Trigonal Ti2InS3 from first principles

This crystal was derived from Zr2InSe3 (P-3m1; itself made from InSn2Te3 by substitution) by replacing Se by S, then replacing Zr by Ti.

Method
PBE: plane-wave DFT (Quantum ESPRESSO), gave the structure
PET-OMat-S: machine-learned potential, relaxed for itself

Computing times, on virtual CPUs of a shared server
Method | k-points | One run
PBE (Quantum ESPRESSO) | 12×12×3 | 1.9 min on 4 CPUs
r2SCAN (VASP) | 12×12×3 | not given
PET-OMat-S | n/a | under 1 s on 1 CPU
One run is the wall time to compute the 6-atom cell from scratch, at fixed geometry with those k-points, plus any analysis of its bands, orbitals and charges, which differs between methods.

A machine-learned potential finds that this structure, once disturbed, distorts and gains at least 22 meV per atom. The density of states is a broadened average over interpolated bands, and can be 20% or more from the value at the Fermi level itself. The formation energy's elemental references include the S8 molecule.

Structure
The crystal is trigonal (P-3m1). Its primitive cell in fractional coordinates:
a, b, c = 3.476, 3.476, 11.158 Å; α, β, γ = 90°, 90°, 120°
S 0.3333 0.6667 0.2473
S 0.6667 0.3333 0.7527
S 0 0 0.5
Ti 0.3333 0.6667 0.6237
Ti 0.6667 0.3333 0.3763
In 0 0 0

Properties
Property | PBE | PET-OMat-S
Formation energy (eV/atom) | −1.106 | −1.096
Volume per atom (Å³) | 19.46 | 19.44
Density of states at E_F (states/eV per atom) | 0.57 | n/a

It has no band gap in PBE, and the states at the Fermi level are mainly Ti d.

Stability
At 0 K, PET-OMat-S finds it unstable, with imaginary vibration at the zone centre (down to 25i cm⁻¹).